Relaxed structures: SrMnO3

The crystal structure of SrMnO3 was changed from C2221 to P63/mmc or P4/mmm. The composition was held, and the atoms and the lattice relaxed within each structure's symmetry.

SrMnO3 (C2221), spin-polarized, not the ground state, relaxed in PBEsol (VASP):
{"group": "C222_1", "cell": {"a": 5.437, "b": 9.376, "c": 9.073}, "sites": [["Mn", "8c", 0.0153, 0.3322, 0.8874], ["O", "4a", 0.0518, 0.5, 0], ["O", "4b", 0, 0.1791, 0.75], ["O", "8c", 0.1989, 0.2488, 0.48], ["O", "8c", 0.2273, 0.4086, 0.7326], ["Sr", "4a", 0.0209, 0, 0], ["Sr", "4b", 0, 0.339, 0.25]]}

SrMnO3 (P63/mmc), spin-polarized, not the ground state, unstable to distortion according to a learned potential, relaxed in PBEsol (VASP):
{"group": "P6_3/mmc", "cell": {"a": 5.423, "c": 9.06}, "sites": [["Mn", "4f", "1/3", "2/3", 0.1135], ["O", "6g", 0, 0.5, 0], ["O", "6h", 0.1802, 0.3604, 0.25], ["Sr", "2a", 0, 0, 0], ["Sr", "2d", "1/3", "2/3", 0.75]]}

SrMnO3 (Pm-3m), spin-polarized, not the ground state, relaxed in PBEsol (VASP):
{"group": "Pm-3m", "cell": {"a": 3.789}, "sites": [["Mn", "1a", 0, 0, 0], ["O", "3d", 0, 0, 0.5], ["Sr", "1b", 0.5, 0.5, 0.5]]}
